Relaxed structures: Cd2GeSiAs4

In Cd2GeSiAs4, every Cd atom was replaced by Mg, Cu, Sn or Hg. Each began in the structure of Cd2GeSiAs4, and the atoms and the lattice relaxed within its symmetry.

Cd2GeSiAs4 (I-42m), relaxed in LDA (VASP):
{"group": "I-42m", "cell": {"a": 5.647, "c": 12.025}, "sites": [["As", "8i", 0.243, 0.243, 0.6157], ["Cd", "4d", 0, 0.5, 0.25], ["Ge", "2a", 0, 0, 0], ["Si", "2b", 0, 0, 0.5]]}

Cd2GeSiAs4 (I-42m), relaxed in BEEF-vdW (VASP):
{"group": "I-42m", "cell": {"a": 5.794, "c": 12.518}, "sites": [["As", "8i", 0.2404, 0.2404, 0.6136], ["Cd", "4d", 0, 0.5, 0.25], ["Ge", "2a", 0, 0, 0], ["Si", "2b", 0, 0, 0.5]]}

Mg2GeSiAs4 (I-42m), relaxed in PBEsol (our DFT code):
{"group": "I-42m", "cell": {"a": 5.597, "c": 12.205}, "sites": [["As", "8i", 0.2422, 0.2422, 0.6155], ["Ge", "2a", 0, 0, 0], ["Mg", "4d", 0, 0.5, 0.25], ["Si", "2b", 0, 0, 0.5]]}

Mg2GeSiAs4 (I-42m), relaxed in BEEF-vdW (VASP):
{"group": "I-42m", "cell": {"a": 5.717, "c": 12.275}, "sites": [["As", "8i", 0.2407, 0.2407, 0.6168], ["Ge", "2a", 0, 0, 0], ["Mg", "4d", 0, 0.5, 0.25], ["Si", "2b", 0, 0, 0.5]]}

Mg2GeSiAs4 (I-42m), relaxed in HSE06 (our DFT code):
{"group": "I-42m", "cell": {"a": 5.607, "c": 12.205}, "sites": [["As", "8i", 0.2426, 0.2426, 0.6152], ["Ge", "2a", 0, 0, 0], ["Mg", "4d", 0, 0.5, 0.25], ["Si", "2b", 0, 0, 0.5]]}

Cu2GeSiAs4 (I-42m), relaxed in PBEsol (our DFT code):
{"group": "I-42m", "cell": {"a": 5.26, "c": 11.788}, "sites": [["As", "8i", 0.2442, 0.2442, 0.6287], ["Cu", "4d", 0, 0.5, 0.25], ["Ge", "2a", 0, 0, 0], ["Si", "2b", 0, 0, 0.5]]}

Cu2GeSiAs4 (I-42m), relaxed in BEEF-vdW (VASP):
{"group": "I-42m", "cell": {"a": 5.371, "c": 12.099}, "sites": [["As", "8i", 0.2432, 0.2432, 0.6266], ["Cu", "4d", 0, 0.5, 0.25], ["Ge", "2a", 0, 0, 0], ["Si", "2b", 0, 0, 0.5]]}

Cu2GeSiAs4 (I-42m), relaxed in HSE06 (our DFT code):
{"group": "I-42m", "cell": {"a": 5.239, "c": 12.088}, "sites": [["As", "8i", 0.2444, 0.2444, 0.625], ["Cu", "4d", 0, 0.5, 0.25], ["Ge", "2a", 0, 0, 0], ["Si", "2b", 0, 0, 0.5]]}

Sn2GeSiAs4 (I-42m), unstable to distortion according to a learned potential, relaxed in PBEsol (our DFT code) (doubtful: it relaxed to a cell whose proportions differ from the given one's by over 8%):
{"group": "I-42m", "cell": {"a": 6.657, "c": 8.747}, "sites": [["As", "8i", 0.2379, 0.2379, 0.5984], ["Ge", "2a", 0, 0, 0], ["Si", "2b", 0, 0, 0.5], ["Sn", "4d", 0, 0.5, 0.25]]}

Sn2GeSiAs4 (I-42m), unstable to distortion according to a learned potential, relaxed in BEEF-vdW (VASP):
{"group": "I-42m", "cell": {"a": 6.657, "c": 10.021}, "sites": [["As", "8i", 0.2317, 0.2317, 0.6057], ["Ge", "2a", 0, 0, 0], ["Si", "2b", 0, 0, 0.5], ["Sn", "4d", 0, 0.5, 0.25]]}

Sn2GeSiAs4 (I-42m), unstable to distortion according to a learned potential, relaxed in HSE06 (our DFT code):
{"group": "I-42m", "cell": {"a": 6.609, "c": 9.268}, "sites": [["As", "8i", 0.2346, 0.2346, 0.6034], ["Ge", "2a", 0, 0, 0], ["Si", "2b", 0, 0, 0.5], ["Sn", "4d", 0, 0.5, 0.25]]}

Hg2GeSiAs4 (I-42m), relaxed in PBEsol (our DFT code):
{"group": "I-42m", "cell": {"a": 5.706, "c": 12.136}, "sites": [["As", "8i", 0.2422, 0.2422, 0.6152], ["Ge", "2a", 0, 0, 0], ["Hg", "4d", 0, 0.5, 0.25], ["Si", "2b", 0, 0, 0.5]]}

Hg2GeSiAs4 (I-42m), relaxed in LDA (VASP):
{"group": "I-42m", "cell": {"a": 5.681, "c": 12.023}, "sites": [["As", "8i", 0.2428, 0.2428, 0.6155], ["Ge", "2a", 0, 0, 0], ["Hg", "4d", 0, 0.5, 0.25], ["Si", "2b", 0, 0, 0.5]]}

Hg2GeSiAs4 (I-42m), relaxed in BEEF-vdW (VASP):
{"group": "I-42m", "cell": {"a": 5.814, "c": 12.637}, "sites": [["As", "8i", 0.2401, 0.2401, 0.6129], ["Ge", "2a", 0, 0, 0], ["Hg", "4d", 0, 0.5, 0.25], ["Si", "2b", 0, 0, 0.5]]}

Hg2GeSiAs4 (I-42m), relaxed in HSE06 (our DFT code):
{"group": "I-42m", "cell": {"a": 5.7, "c": 12.231}, "sites": [["As", "8i", 0.243, 0.243, 0.6141], ["Ge", "2a", 0, 0, 0], ["Hg", "4d", 0, 0.5, 0.25], ["Si", "2b", 0, 0, 0.5]]}

Hg2GeSiAs4 (I-42m), held on the lattice of Cd2GeSiAs4, relaxed in r2SCAN (our DFT code):
{"group": "I-42m", "cell": {"a": 5.673, "c": 12.285}, "sites": [["As", "8i", 0.2425, 0.2425, 0.6139], ["Ge", "2a", 0, 0, 0], ["Hg", "4d", 0, 0.5, 0.25], ["Si", "2b", 0, 0, 0.5]]}

Hg2GeSiAs4 (I-42m), held on the lattice of Cd2GeSiAs4, relaxed in PBEsol (our DFT code):
{"group": "I-42m", "cell": {"a": 5.674, "c": 12.152}, "sites": [["As", "8i", 0.2423, 0.2423, 0.6151], ["Ge", "2a", 0, 0, 0], ["Hg", "4d", 0, 0.5, 0.25], ["Si", "2b", 0, 0, 0.5]]}

Hg2GeSiAs4 (I-42m), held on the lattice of Cd2GeSiAs4, relaxed in BEEF-vdW (VASP):
{"group": "I-42m", "cell": {"a": 5.794, "c": 12.518}, "sites": [["As", "8i", 0.2403, 0.2403, 0.6131], ["Ge", "2a", 0, 0, 0], ["Hg", "4d", 0, 0.5, 0.25], ["Si", "2b", 0, 0, 0.5]]}

Hg2GeSiAs4 (I-42m), held on the lattice of Cd2GeSiAs4, relaxed in HSE06 (our DFT code):
{"group": "I-42m", "cell": {"a": 5.673, "c": 12.292}, "sites": [["As", "8i", 0.243, 0.243, 0.6139], ["Ge", "2a", 0, 0, 0], ["Hg", "4d", 0, 0.5, 0.25], ["Si", "2b", 0, 0, 0.5]]}
